Ti4CrN5 (Immm)

Ti4CrN5 was modelled from Ti4VN5 (Immm; itself made from TiN by substitution) by replacing V by Cr.

Method
We optimised the atoms and lattice with plane-wave PBEsol in VASP, keeping the symmetry. For comparison we relaxed it with the machine-learned potential SevenNet-0.

Computing times, on virtual CPUs of a shared AMD EPYC server
Method | k-points | One run
PBEsol (VASP) | 11×11×11 | 5.8 min on 8 CPUs
rSCAN (VASP) | 11×11×11 | 7.4 min on 16 CPUs
SevenNet-0 | n/a | under 1 s on 1 CPU
One run is the wall time to compute the 10-atom cell from scratch, at fixed geometry with those k-points, plus any analysis of its bands, orbitals and charges, which differs between methods.

The density of states is a broadened average over interpolated bands, and can be 20% or more from the value at the Fermi level itself. The spins were started parallel, and another order may lie lower.

Structure
The crystal is orthorhombic, Immm (No. 71), with a = 2.967 Å, b = 4.185 Å, c = 14.703 Å. Its sites are N 4j (0, 1/2, 0.1997), 4j (1/2, 0, 0.0970), 2d (0, 1/2, 0); Ti 4i (0, 0, 0.2002), 4i (0, 0, 0.4018); Cr 2a (0, 0, 0).

Properties
Property | PBEsol | SevenNet-0
Formation energy (eV/atom) | −1.676 | −1.497
Spin moment per atom (μB) | 0.20 | n/a
Volume per atom (Å³) | 9.13 | 9.55
Bulk modulus (GPa) | n/a | 278
Density of states at E_F (states/eV per atom) | 0.42 | n/a

It has no band gap in PBEsol, and the states at the Fermi level are mainly Ti d and Cr d.

Stability
At 0 K, SevenNet-0 finds it unstable, with imaginary vibration in a supercell of 80 atoms (down to 52i cm⁻¹).